Crystal record: Al4BAs3Bi2 (R3m)

This crystal was derived from Al4BAs3Sb2 (R3m; itself made from AlAs by substitution) by replacing Sb by Bi.

Method
The geometry is from r2SCAN (our DFT code, 500 eV cutoff) under symmetry constraints. Values from PBEsol (our DFT code) and the machine-learned potential PET-OMat-S follow a separate relaxation.

Computing times, on virtual CPUs of a shared Intel Xeon server
Method | k-points | One run
r2SCAN (our DFT code) | 10×10×10 | 3.6 min on 4 CPUs
r2SCAN (VASP) | 10×10×10 | not given
PBEsol (our DFT code) | 10×10×10 | 4.3 min on 2 CPUs
r2SCAN+D3(BJ)-ATM (our DFT code) | 10×10×10 | 3.3 min on 2 CPUs
HSE12 (our DFT code) | 5×5×5 | 2.8 min on 4 CPUs
HSE06 (our DFT code) | 10×10×10 | 4.5 min on 16 CPUs
PET-OMat-S | n/a | under 1 s on 1 CPU
One run is the wall time to compute the 10-atom cell from scratch, at fixed geometry with those k-points, plus any analysis of its bands, orbitals and charges, which differs between methods.

The density of states is a broadened average over interpolated bands, and can be 20% or more from the value at the Fermi level itself.

Properties
Property | r2SCAN | PBEsol | PET-OMat-S
Formation energy (eV/atom) | −0.013 | 0.109 | 0.094
Volume per atom (Å³) | 24.59 | 24.34 | 25.24
Bulk modulus (GPa) | n/a | n/a | 54
Density of states at E_F (states/eV per atom) | 0.06 | 0.10 | n/a

It has no band gap in r2SCAN. It has none in HSE06 either.

Stability
At 0 K, PET-OMat-S finds no imaginary vibration in a supercell of 40 atoms.

Structure
The crystal is trigonal, R3m (No. 160, hexagonal axes), with a = 4.095 Å, c = 50.784 Å. Its sites are B 3a (0, 0, 0.4007); Al 3a (0, 0, 0.0111), 3a (0, 0, 0.7939), 3a (0, 0, 0.1909), 3a (0, 0, 0.6008); As 3a (0, 0, 0.3596), 3a (0, 0, 0.7456), 3a (0, 0, 0.1428); Bi 3a (0, 0, 0.5475), 3a (0, 0, 0.9571).